Triclinic Ag2InAlO2Se2 from first principles

Ag2InAlO2Se2 was built from Cu2InAlS2Se2 (P1) by replacing Cu by Ag, then replacing S by O.

Structure relaxed by HSE06 in a DFT program. Relaxed separately: r2SCAN, the machine-learned potential MACE-MPA-0 and PBEsol.

Computing times, on virtual CPUs of a shared AMD EPYC server
Method | k-points | One run
HSE06 | 3×3×3 | 1.7 min on 1 CPU
PBEsol | 8×8×7 | 4.1 min on 1 CPU
r2SCAN | 8×8×7 | 3.3 min on 2 CPUs
r2SCAN (second run) | 8×8×7 | 96 s on 2 CPUs
MACE-MPA-0 | n/a | under 1 s on 1 CPU
One run is the wall time to compute the 8-atom cell from scratch, at fixed geometry with those k-points, plus any analysis of its bands, orbitals and charges, which differs between methods. Semilocal runs correct the energies, forces and stresses of HSE06 for a coarse k-mesh, and a single run's time leaves them out.

The HSE06 k-mesh is coarse, which can put its gap about 0.05 eV off. The density of states is a broadened average over interpolated bands, and can be 20% or more from the value at the Fermi level itself.

The crystal is triclinic, P1 (No. 1), with a = 5.634 Å, b = 5.698 Å, c = 6.065 Å, α = 114.6°, β = 112.6°, γ = 91.8°. Its sites are Al (0.501, 0.593, 0.002); O (0.562, 0.668, 0.775), (0.402, 0.822, 0.229); Ag (0.007, 0.968, 0.004), (0.690, 0.275, 0.514); Se (0.852, 0.425, 0.226), (0.161, 0.184, 0.752); In (0.297, 0.767, 0.499).

Property | HSE06 | r2SCAN | MACE-MPA-0 | PBEsol
Band gap (eV) | 1.17 | 0.56 | n/a | 0.00
Formation energy (eV/atom) | −0.997 | −1.049 | −0.977 | −0.873
Volume per atom (Å³) | 19.90 | 19.52 | 21.11 | 18.97
Bulk modulus (GPa) | n/a | n/a | 34 | n/a
Density of states at E_F (states/eV per atom) | n/a | n/a | n/a | 0.11
Highest phonon at Γ (cm⁻¹) | 776 | 770 | 750 | 750

In HSE06 the gap is indirect.

At 0 K, HSE06 finds no imaginary vibration at the zone centre.